Relaxed structures from a DFT study of interstitial O in As2Se3 (P21/c)

They can include metastable forms and reference structures, such as a clean host or a free molecule. Learned potentials proposed many of the starting structures, and made any amorphous part.

A periodic cell (As24OSe36, charge -2), relaxed in r2SCAN+rVV10:
61
Lattice="0 9.9959 0 0.1042 0 12.0943 12.9675 0 0.0064" pbc="T T T"
As 0.766 3.602 0.15
As 3.779 6.839 0.122
As 8.054 6.767 0.144
As 12.359 6.753 0.229
Se 4.427 8.909 1.146
Se 0.06 8.84 1.205
Se 8.642 8.844 1.175
Se 2.254 2.057 1.318
Se 10.48 1.793 1.428
Se 6.284 1.997 1.437
O 12.882 3.901 1.805
Se 2.344 6.007 1.874
Se 6.517 5.957 1.858
Se 10.786 5.989 1.929
As 5.941 8.089 2.85
As 1.605 8.078 2.892
As 10.215 8.109 2.872
As 0.416 2.637 2.986
As 4.894 3.027 3.118
As 9.328 2.932 3.217
Se 4.265 0.927 4.122
Se 8.697 0.881 4.3
Se 0.244 6.915 4.548
Se 11.163 3.66 4.646
Se 8.873 7.041 4.615
Se 4.536 7.064 4.565
Se 1.896 3.784 4.665
Se 0.105 0.41 4.816
Se 6.525 3.816 4.754
As 2.68 1.811 5.781
As 7.126 1.825 5.917
As 11.554 1.68 6.058
As 1.572 8.186 6.197
As 10.345 8.175 6.225
As 5.91 8.292 6.195
Se 2.235 6.081 7.221
Se 10.926 6.072 7.237
Se 6.579 6.209 7.193
Se 4.269 3.02 7.268
Se 8.582 3.054 7.448
Se 12.882 3.061 7.627
Se 4.351 9.069 7.864
Se 8.813 9.055 7.914
Se 13.029 8.939 7.967
As 12.496 6.806 8.947
As 3.804 6.872 8.87
As 8.154 6.938 8.876
As 2.932 2.162 9.117
As 7.123 2.084 9.165
As 11.552 2.063 9.406
Se 6.647 4.174 10.235
Se 2.749 4.251 10.182
Se 10.802 4.144 10.4
Se 2.418 7.944 10.592
Se 6.774 7.974 10.599
Se 4.569 1.211 10.7
Se 11.122 7.916 10.651
Se 8.645 1.175 10.827
Se 0.18 1.486 11.077
As 4.949 3.264 11.843
As 9.235 3.165 12.004

A periodic cell (As24OSe36), relaxed in r2SCAN+rVV10:
61
Lattice="0 9.9959 0 0.1042 0 12.0943 12.9675 0 0.0064" pbc="T T T"
As 0.464 3.148 0.195
As 8.098 6.714 0.168
As 12.451 6.707 0.196
As 3.72 6.752 0.182
Se 0.072 8.816 1.168
Se 4.414 8.823 1.159
Se 8.776 8.772 1.183
Se 6.262 2.097 1.412
Se 10.585 1.937 1.51
Se 1.873 1.866 1.69
Se 6.547 5.942 1.889
Se 10.927 5.884 1.92
Se 2.23 5.983 1.95
As 10.322 8.012 2.885
As 1.635 8.12 2.882
As 5.983 8.084 2.852
As 9.159 2.98 3.203
As 4.891 3.102 3.159
As 0.467 2.915 3.36
Se 4.354 0.956 4.116
Se 8.545 0.87 4.188
Se 12.841 0.814 4.369
Se 8.9 7.02 4.604
Se 0.272 7.051 4.62
Se 4.579 7.113 4.594
Se 6.498 3.855 4.808
Se 2.083 3.788 4.918
Se 10.694 3.753 4.902
As 2.873 1.747 5.876
As 7.051 1.785 5.898
As 11.282 1.709 6.014
As 10.311 8.222 6.218
As 1.645 8.31 6.216
As 6.016 8.285 6.21
Se 6.641 6.206 7.225
Se 10.967 6.156 7.24
Se 2.411 6.253 7.195
Se 4.319 2.976 7.395
Se 8.502 2.957 7.51
Se 12.764 2.959 7.509
Se 4.532 9.135 7.943
Se 8.816 9.069 7.947
Se 0.117 9.041 7.962
As 8.215 6.939 8.914
As 12.524 6.9 8.935
As 3.936 6.993 8.921
As 2.87 1.946 9.091
As 7.115 1.96 9.25
As 11.511 1.952 9.319
Se 2.192 4.192 9.737
Se 6.589 4.106 10.215
Se 10.914 4.053 10.322
Se 2.465 7.96 10.627
Se 6.82 7.946 10.651
Se 11.129 7.894 10.669
Se 0.314 1.27 10.842
Se 8.671 1.18 10.927
Se 4.279 1.328 10.933
O 2.035 4.028 11.528
As 5.013 3.381 11.921
As 9.345 3.213 11.995

A periodic cell (As24OSe36, charge -1, atomic moments summing to 0.7 μB), relaxed in r2SCAN+rVV10:
61
Lattice="0 9.9959 0 0.1042 0 12.0943 12.9675 0 0.0064" pbc="T T T"
As 8.065 6.748 0.128
As 3.799 6.828 0.107
As 0.733 3.47 0.194
As 12.37 6.72 0.193
Se 8.669 8.821 1.149
Se 4.453 8.888 1.144
Se 0.063 8.797 1.178
Se 10.457 1.782 1.439
Se 2.184 1.909 1.442
Se 6.286 2.031 1.426
Se 6.535 5.932 1.846
Se 2.338 5.986 1.846
O 12.857 3.748 1.862
Se 10.801 5.952 1.901
As 5.977 8.067 2.836
As 10.226 8.071 2.849
As 1.635 8.064 2.855
As 0.543 2.668 3.138
As 4.912 3.057 3.128
As 9.296 2.942 3.203
Se 4.298 0.955 4.147
Se 8.671 0.895 4.289
Se 0.264 6.961 4.549
Se 12.899 0.489 4.555
Se 8.874 7.016 4.592
Se 4.554 7.072 4.552
Se 11.111 3.698 4.673
Se 1.993 3.855 4.743
Se 6.518 3.833 4.774
As 2.762 1.83 5.831
As 7.102 1.821 5.917
As 11.481 1.728 6.035
As 1.624 8.22 6.18
As 10.318 8.18 6.193
As 5.939 8.29 6.178
Se 2.261 6.15 7.221
Se 10.953 6.102 7.213
Se 6.583 6.213 7.193
Se 4.248 3.032 7.328
Se 8.542 3.045 7.473
Se 12.877 3.019 7.597
Se 0.101 9.015 7.929
Se 4.398 9.1 7.862
Se 8.815 9.053 7.905
As 3.842 6.931 8.876
As 8.168 6.936 8.872
As 12.511 6.877 8.909
As 7.106 2.054 9.191
As 2.858 2.185 9.173
As 11.55 2.027 9.395
Se 6.598 4.161 10.231
Se 2.603 4.291 10.176
Se 10.854 4.118 10.392
Se 11.123 7.921 10.634
Se 2.453 7.983 10.599
Se 6.786 7.97 10.591
Se 4.469 1.243 10.772
Se 8.645 1.173 10.834
Se 0.16 1.404 11.078
As 4.972 3.293 11.873
As 9.266 3.165 11.994

A periodic cell (As24OSe36), relaxed in r2SCAN+rVV10:
61
Lattice="0 9.9959 0 0.1042 0 12.0943 12.9675 0 0.0064" pbc="T T T"
As 3.864 6.714 0.249
As 12.469 6.766 0.16
O 7.313 5.61 1.01
Se 4.414 8.864 1.144
Se 8.61 8.648 1.216
Se 0.116 8.837 1.173
Se 6.233 2 1.463
Se 10.579 1.996 1.461
Se 1.913 2.07 1.453
Se 2.257 5.932 1.904
Se 10.95 5.919 1.878
Se 6.275 5.956 2.514
As 10.311 8.034 2.85
As 1.693 8.081 2.849
As 5.958 8.303 2.9
As 4.813 2.98 3.195
As 9.16 3.027 3.166
As 0.497 3.059 3.177
Se 4.163 0.886 4.193
Se 8.624 0.882 4.152
Se 12.898 0.932 4.175
Se 8.986 7.041 4.625
Se 0.31 7.081 4.595
Se 4.562 7.142 4.596
Se 6.399 3.681 4.891
Se 2.063 3.842 4.856
Se 10.695 3.812 4.868
As 7.077 1.62 5.891
As 2.688 1.783 5.908
As 11.374 1.754 5.893
As 6.051 8.22 6.228
As 10.421 8.239 6.21
As 1.744 8.256 6.215
Se 6.673 6.116 7.179
Se 2.376 6.182 7.237
Se 11.109 6.18 7.229
Se 4.151 2.944 7.501
Se 8.453 2.854 7.504
Se 12.772 2.965 7.508
Se 8.849 9.007 7.905
Se 4.55 9.019 7.966
Se 0.254 9.077 7.957
As 8.26 6.864 8.844
As 3.969 6.884 8.928
As 12.628 6.951 8.94
As 7.066 1.835 9.242
As 11.39 1.917 9.227
As 2.732 1.966 9.227
Se 6.524 3.988 10.185
Se 10.757 4.027 10.204
Se 2.17 4.098 10.212
Se 6.891 7.84 10.593
Se 11.189 7.985 10.622
Se 2.587 7.876 10.664
Se 8.639 1.075 10.919
Se 4.272 1.174 10.909
Se 12.964 1.19 10.915
As 4.984 3.228 11.913
As 9.26 3.159 11.927
As 0.629 3.269 11.915
As 8.465 6.614 12.061

A periodic cell (As24OSe36), relaxed in r2SCAN+rVV10:
61
Lattice="0 9.9959 0 0.1042 0 12.0943 12.9675 0 0.0064" pbc="T T T"
As 3.653 6.618 0.121
As 12.417 6.707 0.107
As 8.094 6.792 0.111
Se 0.121 8.735 1.164
Se 8.85 8.821 1.157
O 3.72 7.964 1.306
Se 4.96 9.385 1.328
Se 1.881 1.932 1.498
Se 6.283 2.047 1.527
Se 10.542 2.021 1.506
Se 2.066 5.681 1.752
Se 10.886 5.851 1.817
Se 6.51 6.104 1.824
As 1.685 7.84 2.807
As 10.383 7.968 2.849
As 6.368 8.235 2.97
As 0.484 2.967 3.215
As 4.775 3.015 3.247
As 9.157 3.057 3.228
Se 8.539 0.945 4.228
Se 12.872 0.856 4.238
Se 4.186 0.894 4.252
Se 4.71 7.223 4.478
Se 0.223 6.924 4.566
Se 8.973 6.964 4.574
Se 2.033 3.8 4.875
Se 10.736 3.792 4.898
Se 6.335 3.857 4.884
As 11.358 1.725 5.937
As 7.011 1.805 5.93
As 2.715 1.775 5.96
As 1.643 8.18 6.124
As 10.351 8.208 6.178
As 6.023 8.306 6.227
Se 2.368 6.156 7.17
Se 6.659 6.223 7.218
Se 10.935 6.157 7.253
Se 8.415 3.001 7.545
Se 12.757 2.96 7.539
Se 4.108 2.991 7.567
Se 0.155 9.044 7.853
Se 4.445 9.09 7.912
Se 8.838 9.091 7.891
As 3.893 6.947 8.873
As 12.534 6.939 8.887
As 8.218 6.986 8.904
As 11.357 1.941 9.256
As 2.693 1.961 9.265
As 7.034 1.954 9.263
Se 2.106 4.056 10.29
Se 6.416 4.059 10.277
Se 10.799 4.063 10.265
Se 2.456 7.915 10.569
Se 6.79 8.012 10.613
Se 11.134 7.955 10.598
Se 4.26 1.13 10.926
Se 12.916 1.131 10.921
Se 8.601 1.196 10.943
As 0.588 3.168 11.993
As 4.908 3.188 11.974
As 9.269 3.251 11.979

A periodic cell (As24OSe36, charge -1, atomic moments summing to 0.7 μB), relaxed in r2SCAN+rVV10:
61
Lattice="0 9.9959 0 0.1042 0 12.0943 12.9675 0 0.0064" pbc="T T T"
As 8.111 6.843 0.13
As 3.878 6.927 0.1
As 12.337 6.652 0.221
Se 0.039 8.717 1.216
Se 8.69 8.9 1.208
Se 4.498 8.966 1.193
Se 1.939 2 1.425
Se 10.605 2.012 1.49
Se 6.247 2.113 1.488
Se 2.382 5.948 1.709
Se 10.645 5.932 1.84
Se 6.562 5.995 1.829
O 0.255 4.601 2.458
As 1.675 7.967 2.837
As 10.242 8.045 2.872
As 6.019 8.106 2.861
As 9.239 3.034 3.234
As 0.559 3.124 3.184
As 4.814 3.09 3.204
Se 8.574 0.926 4.221
Se 4.235 0.954 4.181
Se 12.912 0.646 4.43
Se 0.331 6.887 4.56
Se 8.872 7.005 4.61
Se 4.591 7.079 4.566
Se 10.847 3.714 4.881
Se 6.402 3.847 4.869
Se 2.107 3.867 4.91
As 2.696 1.781 5.891
As 7.058 1.799 5.919
As 11.424 1.623 5.964
As 1.602 8.241 6.157
As 10.342 8.168 6.192
As 5.994 8.287 6.178
Se 2.348 6.222 7.249
Se 6.623 6.231 7.237
Se 10.963 6.109 7.252
Se 4.156 2.994 7.502
Se 8.48 3.006 7.515
Se 12.803 2.92 7.563
Se 0.08 9.023 7.899
Se 8.865 9.095 7.901
Se 4.473 9.163 7.863
As 12.533 6.897 8.926
As 8.206 7.001 8.901
As 3.885 7.059 8.902
As 2.777 1.988 9.225
As 7.056 2.03 9.245
As 11.413 1.923 9.277
Se 2.185 4.091 10.225
Se 6.495 4.147 10.26
Se 10.816 4.052 10.261
Se 11.137 7.913 10.649
Se 2.471 8.056 10.616
Se 6.836 8.086 10.591
Se 4.374 1.231 10.894
Se 8.6 1.207 10.923
Se 13.001 1.159 10.926
As 0.656 3.235 11.95
As 9.302 3.238 11.984
As 4.939 3.297 11.953

A periodic cell (As24OSe36, charge -1, atomic moments summing to 0.7 μB), relaxed in r2SCAN+rVV10:
61
Lattice="0 9.9959 0 0.1042 0 12.0943 12.9675 0 0.0064" pbc="T T T"
As 12.501 6.717 0.129
As 8.141 6.761 0.112
As 3.45 6.908 0.107
Se 8.837 8.815 1.143
Se 0.305 8.714 1.174
Se 4.492 8.866 1.188
Se 1.875 2.005 1.509
Se 10.504 2.037 1.525
Se 6.202 2.071 1.488
Se 10.961 5.927 1.835
Se 6.738 5.921 1.896
Se 2.25 5.655 2.082
As 6.043 8.043 2.802
As 10.4 8.06 2.821
As 1.733 7.821 2.938
As 0.48 3.039 3.228
As 4.796 3.035 3.216
As 9.078 3.042 3.236
Se 4.225 0.911 4.233
Se 8.511 0.914 4.232
Se 12.839 0.909 4.249
Se 8.989 7.036 4.539
Se 0.182 7 4.622
Se 4.706 7.011 4.559
Se 2.042 3.786 4.898
Se 6.363 3.815 4.896
Se 10.642 3.82 4.91
As 11.323 1.766 5.947
As 2.718 1.738 5.955
As 7.013 1.774 5.956
As 1.641 8.257 6.125
As 6.118 8.269 6.109
As 10.393 8.243 6.162
Se 2.375 6.223 7.144
Se 6.751 6.228 7.201
Se 11.025 6.198 7.234
Se 4.093 2.986 7.558
Se 8.408 2.976 7.571
Se 12.716 2.975 7.572
Se 4.559 9.153 7.742
Se 0.138 9.133 7.833
Se 8.889 9.128 7.875
As 3.943 7.067 8.814
As 8.295 7.02 8.887
As 12.63 7.012 8.881
As 2.702 1.935 9.274
As 11.324 1.949 9.298
As 6.988 1.959 9.294
Se 6.402 4.087 10.243
Se 2.084 4.05 10.265
Se 10.739 4.068 10.287
Se 2.448 8.188 10.29
Se 6.895 8.02 10.577
Se 11.234 7.977 10.634
Se 4.257 1.197 10.962
Se 8.551 1.177 10.973
Se 12.885 1.17 10.982
O 4.732 6.005 11.48
As 0.588 3.234 11.995
As 9.203 3.245 11.993
As 4.865 3.31 11.969

A periodic cell (As24OSe36, charge -2), relaxed in r2SCAN+rVV10:
61
Lattice="0 9.9959 0 0.1042 0 12.0943 12.9675 0 0.0064" pbc="T T T"
As 12.556 6.768 0.114
As 3.742 6.662 0.166
As 8.212 6.703 0.153
Se 4.496 8.707 1.172
Se 8.808 8.782 1.176
Se 12.926 9.118 1.345
Se 10.573 2.143 1.396
Se 6.215 1.869 1.503
Se 2.298 1.768 1.635
Se 10.996 5.931 1.841
Se 2.091 6.006 1.81
Se 6.694 5.819 1.86
As 6.05 7.925 2.844
As 10.462 8.059 2.818
As 1.553 8.248 2.792
As 0.794 2.834 3.069
As 4.704 2.802 3.192
As 9.178 3.051 3.175
Se 8.668 0.905 4.165
Se 12.939 0.881 4.328
Se 4.3 0.726 4.353
Se 4.631 6.911 4.555
Se 8.981 7.026 4.562
Se 0.269 7.069 4.559
Se 10.786 3.852 4.798
Se 2.194 3.721 4.885
Se 6.335 3.69 4.857
As 7.071 1.669 5.861
As 11.424 1.843 5.932
As 2.775 1.694 5.99
As 6.056 8.111 6.164
As 1.681 8.247 6.161
As 10.328 8.24 6.179
Se 6.701 6.064 7.23
Se 2.329 6.171 7.183
Se 11.009 6.186 7.208
Se 8.439 2.875 7.515
Se 4.219 2.896 7.559
Se 12.764 3.082 7.568
Se 4.547 9.007 7.873
Se 8.767 9.03 7.889
Se 0.21 9.097 7.91
As 3.909 6.895 8.863
As 8.266 6.893 8.892
As 12.573 6.957 8.895
As 7.003 1.846 9.213
As 2.752 1.965 9.285
As 11.377 2.004 9.266
Se 10.269 4.041 10.005
Se 6.415 3.954 10.241
Se 2.455 4.162 10.182
Se 6.837 7.841 10.634
Se 2.519 7.901 10.605
Se 11.171 7.959 10.588
Se 4.309 1.05 10.906
Se 8.516 1.053 10.93
Se 12.92 1.575 11.026
O 12.648 5.041 11.322
As 9.087 3.175 11.894
As 0.748 3.77 11.935
As 4.897 3.09 11.995

A periodic cell (As24OSe36, charge -2), relaxed in r2SCAN+rVV10:
61
Lattice="0 9.9959 0 0.1042 0 12.0943 12.9675 0 0.0064" pbc="T T T"
As 8.086 6.701 0.056
As 12.396 6.847 0.103
As 3.789 6.695 0.164
Se 8.685 8.731 1.147
Se 4.506 8.717 1.178
Se 0.063 8.863 1.219
Se 10.628 2.096 1.449
Se 1.921 2.045 1.465
Se 6.267 1.953 1.463
Se 6.533 5.756 1.684
Se 10.907 5.885 1.731
Se 2.189 5.934 1.865
As 6.137 7.836 2.837
As 1.673 8.078 2.85
As 10.069 7.833 2.971
As 4.842 2.966 3.17
As 0.418 3.075 3.204
As 9.344 3.276 3.221
Se 4.205 0.852 4.152
Se 12.864 0.94 4.18
Se 8.783 1.026 4.192
Se 8.568 6.756 4.399
Se 4.641 6.894 4.534
Se 0.295 7.153 4.634
Se 10.946 4.125 4.676
Se 6.399 3.742 4.842
Se 2.07 3.811 4.839
As 7.153 1.694 5.846
As 2.693 1.735 5.859
As 11.3 1.742 5.906
As 6.085 8.095 6.128
As 1.875 8.208 6.225
As 10.252 8.729 6.152
O 11.328 0.025 6.741
Se 11.067 6.569 7.111
Se 2.446 6.092 7.205
Se 6.667 6.062 7.235
Se 4.172 2.883 7.461
Se 8.501 2.923 7.489
Se 12.806 2.957 7.513
Se 4.576 8.982 7.872
Se 8.587 9.152 7.93
Se 0.707 9.095 8.119
As 8.242 6.967 8.841
As 3.968 6.884 8.911
As 12.584 7.053 8.883
As 2.756 1.929 9.208
As 7.114 1.917 9.234
As 11.422 1.966 9.219
Se 6.47 4.032 10.212
Se 2.251 4.061 10.222
Se 10.818 4.1 10.196
Se 2.541 7.919 10.607
Se 6.783 7.917 10.561
Se 11.156 8.095 10.565
Se 4.332 1.105 10.868
Se 8.68 1.197 10.927
Se 12.992 1.215 10.906
As 4.963 3.15 11.933
As 0.689 3.266 11.935
As 9.325 3.277 11.94

A periodic cell (As24OSe36, charge -2), relaxed in r2SCAN+rVV10:
61
Lattice="0 9.9959 0 0.1042 0 12.0943 12.9675 0 0.0064" pbc="T T T"
As 3.906 6.553 0.037
As 8.159 6.983 0.134
As 12.388 6.74 0.189
Se 4.33 8.716 1.177
Se 0.057 8.768 1.245
Se 8.729 8.953 1.32
Se 1.936 2.042 1.459
Se 6.302 2.095 1.462
Se 10.612 2.19 1.469
Se 6.597 5.975 1.782
Se 10.752 5.957 1.867
Se 1.758 5.585 1.99
As 1.51 7.721 2.92
As 5.892 8.027 2.86
As 10.32 8.07 2.921
As 0.571 3.132 3.184
As 4.856 3.092 3.177
As 9.213 3.158 3.216
Se 4.287 0.94 4.139
Se 12.937 0.909 4.203
Se 8.603 1.009 4.153
Se 4.568 6.972 4.64
Se 8.884 7.091 4.636
Se 12.928 7.017 4.667
Se 2.158 3.785 4.876
Se 10.788 3.837 4.914
Se 6.395 3.858 4.894
As 2.744 1.688 5.88
As 11.433 1.727 5.889
As 7.084 1.782 5.892
As 1.5 8.127 6.211
As 10.386 8.253 6.194
As 5.907 8.233 6.276
Se 1.94 6.126 7.302
Se 10.875 6.216 7.337
Se 6.721 6.246 7.356
Se 4.172 2.872 7.506
Se 12.837 2.943 7.518
Se 8.496 2.956 7.511
Se 13.006 9.127 7.946
Se 8.861 9.219 7.85
Se 4.374 8.935 7.996
As 12.548 6.992 8.956
As 8.309 7.174 8.965
As 3.935 6.705 9.063
As 2.782 1.842 9.225
As 11.417 1.969 9.244
As 7.159 1.876 9.261
Se 6.475 4.001 10.135
Se 2.224 3.998 10.173
Se 10.866 4.138 10.196
Se 2.398 7.745 10.642
Se 7.075 8.405 10.646
O 5.026 6.39 10.671
Se 11.127 8.061 10.691
Se 4.353 1.119 10.921
Se 12.95 1.192 10.944
Se 8.73 1.253 10.99
As 4.983 3.223 11.9
As 0.692 3.266 11.922
As 9.322 3.384 11.919

A periodic cell (As24OSe36, charge -1, atomic moments summing to 0.7 μB), relaxed in r2SCAN+rVV10:
61
Lattice="0 9.9959 0 0.1042 0 12.0943 12.9675 0 0.0064" pbc="T T T"
As 3.843 6.683 0.139
As 8.136 6.659 0.073
As 12.515 6.837 0.081
Se 4.582 8.713 1.158
Se 8.767 8.683 1.156
Se 0.159 8.863 1.192
Se 6.215 1.932 1.455
Se 1.863 2.099 1.462
Se 10.567 2.109 1.491
Se 6.567 5.74 1.708
Se 11.041 5.858 1.73
Se 2.264 5.935 1.853
As 6.135 7.828 2.826
As 1.751 8.079 2.842
As 10.264 7.829 2.901
As 4.81 2.953 3.172
As 0.46 3.09 3.213
As 9.059 3.162 3.15
Se 4.182 0.844 4.166
Se 12.907 0.945 4.18
Se 8.651 0.956 4.174
Se 8.829 6.655 4.393
Se 4.664 6.874 4.527
Se 0.344 7.161 4.609
Se 10.423 4.211 4.75
Se 6.362 3.727 4.858
Se 2.094 3.811 4.854
As 2.696 1.736 5.888
As 7.078 1.67 5.872
As 11.321 1.771 5.869
As 6.106 8.069 6.125
As 1.918 8.212 6.208
As 10.225 8.792 6.174
O 11.237 0.184 6.8
Se 11.107 6.651 7.07
Se 6.74 6.041 7.212
Se 2.479 6.099 7.201
Se 4.156 2.895 7.501
Se 8.469 2.878 7.502
Se 12.727 2.997 7.508
Se 4.642 8.977 7.866
Se 8.607 9.152 7.97
Se 0.714 9.114 8.077
As 8.296 6.94 8.839
As 4.017 6.876 8.893
As 12.637 7.065 8.86
As 2.705 1.952 9.223
As 11.342 1.988 9.232
As 7.073 1.888 9.258
Se 6.455 4.018 10.217
Se 2.189 4.092 10.216
Se 10.781 4.123 10.214
Se 2.607 7.933 10.592
Se 6.843 7.879 10.574
Se 11.223 8.07 10.57
Se 4.249 1.127 10.908
Se 8.665 1.183 10.94
Se 12.931 1.23 10.91
As 4.938 3.176 11.939
As 0.612 3.303 11.906
As 9.284 3.27 11.943

A periodic cell (As48OSe72, charge -2), relaxed in r2SCAN+rVV10:
121
Lattice="0.1042 9.9959 12.0943 -0.1042 9.9959 -12.0943 -12.9675 9.9959 -0.0064" pbc="T T T"
Se -2.474 12.081 -10.666
Se -6.441 15.92 -10.224
As -11.429 18.11 -9.22
As -3.81 13.209 -8.915
Se -4.343 11.003 -7.869
Se -0.249 10.964 -7.9
Se -2.257 14.142 -7.466
Se -8.423 17.021 -7.537
Se -12.785 17.159 -7.435
Se -6.646 13.801 -7.245
As -5.946 11.75 -6.209
As -1.836 11.802 -6.194
As -10.414 21.766 -6.193
As -2.935 8.801 -5.9
As -11.213 18.244 -5.87
As -7.014 18.252 -5.943
O -1.855 10.078 -5.325
Se -2.098 6.622 -4.986
Se -10.571 16.137 -4.904
Se -6.324 16.196 -4.925
Se -2.069 16.204 -4.904
Se -8.91 12.957 -4.6
Se -4.586 12.996 -4.583
Se -0.337 12.972 -4.555
Se -8.976 22.966 -4.594
Se -8.487 19.069 -4.187
Se -4.207 19.117 -4.222
Se -4.572 9.201 -4.082
Se -12.407 19.088 -3.977
As -0.511 7.032 -3.257
As -4.861 6.998 -3.212
As -9.065 16.94 -3.191
As -4.796 16.999 -3.227
As -0.537 16.997 -3.198
As -10.328 11.961 -2.873
As -6.004 12.002 -2.845
As -1.727 11.977 -2.845
As -6.025 21.939 -2.841
As -10.386 21.996 -2.849
Se -2.294 4.138 -1.894
Se -10.9 14.084 -1.877
Se -6.615 14.117 -1.844
Se -2.286 14.106 -1.826
Se -10.926 24.119 -1.838
Se -1.868 8.089 -1.524
Se -10.496 17.962 -1.502
Se -6.228 18.017 -1.535
Se -1.94 18.011 -1.474
Se -6.3 7.912 -1.434
Se -0.124 1.221 -1.205
Se -8.745 11.182 -1.215
Se -4.449 11.237 -1.161
Se -0.139 11.22 -1.164
Se -8.822 21.178 -1.175
Se -4.433 21.195 -1.174
As -3.781 3.274 -0.156
As -8.14 13.233 -0.14
As -12.428 13.26 -0.148
As -3.804 13.29 -0.099
As -8.132 23.221 -0.13
As -12.466 23.277 -0.14
As -4.843 6.743 0.126
As -0.478 6.859 0.061
As -9.1 16.741 0.123
As -4.859 16.748 0.076
As -0.55 16.78 0.146
As -9.217 26.758 0.145
Se -4.194 8.823 1.125
Se -8.522 8.816 1.165
Se -4.244 18.74 1.216
Se -8.429 18.758 1.2
Se -12.728 18.869 1.15
Se -12.955 28.825 1.237
Se -11.08 12.032 1.465
Se -6.752 12 1.473
Se -2.429 12.057 1.513
Se -6.713 22.005 1.458
Se -11.061 22.064 1.471
Se -6.434 15.791 1.687
Se -1.947 5.999 1.789
Se -2.061 15.822 1.779
Se -10.666 15.897 1.815
Se -10.742 25.974 1.882
As -6.941 8.055 2.827
As -2.597 8.107 2.793
As -11.196 18.019 2.822
As -6.834 17.856 2.859
As -2.845 17.767 3.014
As -8.173 13.007 3.196
As -12.55 13.074 3.196
As -3.837 13.108 3.241
As -8.109 23.019 3.183
As -12.466 23.061 3.196
Se -8.787 10.898 4.192
Se -4.378 10.941 4.192
Se -0.077 10.944 4.192
Se -8.72 20.905 4.176
Se -4.284 16.591 4.422
Se -4.034 7.167 4.526
Se -12.656 17.042 4.538
Se -8.342 16.917 4.555
Se -10.868 23.822 4.848
Se -10.931 13.829 4.856
Se -6.596 13.773 4.869
Se -2.283 13.866 4.938
As -5.914 11.723 5.907
As -1.577 11.786 5.919
As -10.226 21.764 5.894
As -2.59 8.285 6.145
As -6.918 18.129 6.151
As -11.265 18.246 6.16
Se -10.657 16.192 7.226
Se -6.367 16.108 7.288
Se -4.538 12.961 7.52
Se -0.173 13.033 7.497
Se -12.78 19.105 7.88
Se -8.46 19.057 7.851
As -9.078 16.974 8.891
As -1.575 12.02 9.219
Se -6.525 14.063 10.236
Se -10.479 18.006 10.624

A periodic cell (As48OSe72), relaxed in r2SCAN+rVV10:
121
Lattice="0.1042 9.9959 12.0943 -0.1042 9.9959 -12.0943 -12.9675 9.9959 -0.0064" pbc="T T T"
Se -2.472 11.949 -10.632
Se -6.455 15.928 -10.26
As -11.382 18.053 -9.28
As -3.876 12.985 -8.91
Se -4.458 10.874 -7.902
Se -0.214 10.848 -7.76
Se -12.761 17.021 -7.543
Se -8.442 17.046 -7.545
Se -6.565 13.806 -7.293
Se -2.345 13.784 -7.21
As -5.989 11.752 -6.203
As -1.745 11.744 -6.093
As -10.27 21.743 -6.141
As -11.374 18.277 -5.957
As -2.723 8.235 -5.933
As -7.049 18.268 -5.932
Se -2.072 6.186 -4.882
Se -10.654 16.225 -4.945
Se -6.416 16.205 -4.892
Se -2.088 16.184 -4.873
Se -8.804 12.955 -4.739
Se -4.607 12.979 -4.587
Se -8.87 22.999 -4.57
Se -0.304 12.98 -4.548
Se -4.229 9.092 -4.21
Se -12.877 19.079 -4.212
Se -8.553 19.123 -4.211
Se -4.244 19.087 -4.211
As -4.819 6.978 -3.211
As -0.489 6.958 -3.218
As -9.121 16.983 -3.222
As -4.843 16.971 -3.215
As -0.527 16.975 -3.197
As -10.242 11.934 -3.026
As -6.001 11.966 -2.854
As -10.29 21.991 -2.858
As -5.95 21.962 -2.877
As -1.69 11.971 -2.82
Se -10.858 14.197 -2.395
Se -6.556 14.098 -1.876
Se -10.892 24.101 -1.86
Se -2.172 4.09 -1.838
Se -2.277 14.091 -1.836
Se -6.217 7.991 -1.482
Se -1.873 7.962 -1.475
Se -10.578 17.947 -1.499
Se -6.246 17.976 -1.482
Se -1.935 17.983 -1.476
Se -12.778 11.3 -1.278
Se -4.439 11.195 -1.173
Se -0.087 11.196 -1.183
Se -8.819 11.289 -1.189
Se -8.72 21.204 -1.196
Se -4.368 21.182 -1.219
O -11.005 14.013 -0.602
As -8.049 23.258 -0.17
As -3.719 3.227 -0.148
As -3.79 13.249 -0.123
As -8.083 13.319 -0.145
As -12.409 23.244 -0.147
As -0.475 6.742 0.143
As -4.824 6.755 0.115
As -9.213 16.717 0.132
As -4.852 16.738 0.116
As -0.531 16.757 0.114
As -9.159 26.773 0.11
As -12.479 13.2 0.15
Se -12.852 28.814 1.138
Se -8.505 8.834 1.152
Se -4.155 8.801 1.16
Se -12.836 18.806 1.177
Se -8.536 18.776 1.151
Se -4.207 18.789 1.166
Se -6.726 12.04 1.447
Se -11.003 22.018 1.439
Se -6.64 22.017 1.403
Se -2.376 12.016 1.456
Se -11.107 11.896 1.656
Se -2.012 5.891 1.847
Se -6.366 15.9 1.84
Se -2.031 15.904 1.841
Se -10.675 25.932 1.827
Se -10.704 15.935 1.897
As -2.603 8.007 2.842
As -6.931 8.056 2.825
As -6.961 18.02 2.828
As -2.628 18.019 2.833
As -11.265 18.063 2.868
As -8.036 23.037 3.125
As -8.115 13.04 3.195
As -3.781 13.027 3.176
As -12.415 23.019 3.16
As -12.489 12.958 3.346
Se -8.626 20.905 4.08
Se -8.68 10.919 4.201
Se -4.377 10.908 4.167
Se -0.047 10.906 4.16
Se -4.03 7.013 4.56
Se -12.668 17.032 4.587
Se -8.355 17.02 4.571
Se -4.023 17.007 4.565
Se -2.21 13.796 4.847
Se -10.816 23.791 4.801
Se -10.877 13.788 4.939
Se -6.526 13.809 4.851
As -10.131 21.731 5.806
As -1.565 11.739 5.885
As -5.869 11.757 5.9
As -2.632 8.236 6.163
As -6.936 18.24 6.158
As -11.282 18.267 6.186
Se -10.624 16.217 7.227
Se -6.292 16.192 7.218
Se -0.142 12.992 7.444
Se -4.443 12.969 7.487
Se -12.817 19.096 7.897
Se -8.437 19.101 7.879
As -9.042 16.992 8.886
As -1.436 11.994 9.248
Se -6.429 14.09 10.203
Se -10.448 18.006 10.605
